Computed properties of Ti2Fe2Ir2TlAl (P-4m2)

Ti2Fe2Ir2TlAl was derived from Ti2Fe2Ir2InAl (P-4m2) by replacing In by Tl.

Method
Structure relaxed by PBEsol in our DFT code. Relaxed separately: the machine-learned potential PET-OMat-S, r2SCAN (our DFT code) and the hybrid HSE06 (our DFT code).

Computing times, on virtual CPUs of a shared AMD EPYC server
Method | k-points | One run
PBEsol (our DFT code) | 9×9×6 | 59 s on 1 CPU
r2SCAN (our DFT code) | 9×9×6 | 48 s on 1 CPU
OFR2 (VASP) | 9×9×6 | not given
HSE06 (our DFT code) | 7×7×5 | 2.4 min on 4 CPUs
HSEsol (our DFT code) | 7×7×5 | 2.3 min on 4 CPUs
RPA@r2SCAN (VASP) | n/a | not given
PET-OMat-S | n/a | under 1 s on 1 CPU
PBEsol+DMFT (w2dynamics) | 10×10×6 | not given
One run is the wall time to compute the 8-atom cell from scratch, at fixed geometry with those k-points, plus any analysis of its bands, orbitals and charges, which differs between methods. The RPA's time for a cell covers about twenty starts of its program, on the primitive cell and several k-meshes, which count as one run. DMFT's k-points and times are for primitive cells, which can have fewer atoms, and one run covers its bands and all the iterations of its loop.

The properties listed below are for a state with no moment on Fe. The density of states is a broadened average over interpolated bands, and can be 20% or more from the value at the Fermi level itself.

Structure
The crystal is tetragonal (P-4m2). Its primitive cell in JSON:
{"lattice_angstrom": [[4.2581, 0.0, 0.0], [0.0, 4.2581, 0.0], [0.0, 0.0, 6.162]], "species": ["Al", "Ti", "Ti", "Fe", "Fe", "Tl", "Ir", "Ir"], "fractional": [[0.0, 0.0, 0.5], [0.0, 0.0, 0.0], [0.5, 0.5, 0.5], [0.0, 0.5, 0.2641], [0.5, 0.0, 0.7359], [0.5, 0.5, 0.0], [0.0, 0.5, 0.73], [0.5, 0.0, 0.27]]}

Properties
Property | PBEsol | PET-OMat-S | r2SCAN | HSE06
Formation energy (eV/atom) | −0.424 | −0.393 | −0.358 | −0.346
Volume per atom (Å³) | 13.97 | 14.51 | 14.18 | 14.11
Bulk modulus (GPa) | 219 | 182 | 215 | 217
Density of states at E_F (states/eV per atom) | 0.27 | n/a | n/a | n/a
Shear modulus (GPa) | 99 | 85 | 110 | 128
Debye temperature from elasticity (K) | 393 | 367 | 415 | 444
Highest phonon at Γ (cm⁻¹) | 359 | 342 | 366 | 377

It has no band gap in PBEsol, and the states at the Fermi level are mainly Fe d. Dynamical mean-field theory (PBEsol+DMFT in w2dynamics; U = 6.6 eV and J = 0.82 eV on Fe d; U = 3.7 eV and J = 0.57 eV on Ti d) describes the paramagnet at 600 K. Such results depend on U and J. The paramagnet is a Fermi liquid. It has a mass enhancement of 1.5 and no large unscreened d moment.

Stability
At 0 K, PBEsol finds no imaginary vibration at the zone centre. The RPA's numerical error is about 5 meV per atom in a crystal with a clear gap and 15 in one without, or at times three times that, so it doesn't resolve smaller differences. Its formation energies count from magnetic elements whose own energies can be 0.1 to 0.2 eV per atom off. In RPA@r2SCAN (VASP), at the PBEsol geometry and so with some strain energy, this crystal's formation energy from the elements is −0.410 eV/atom.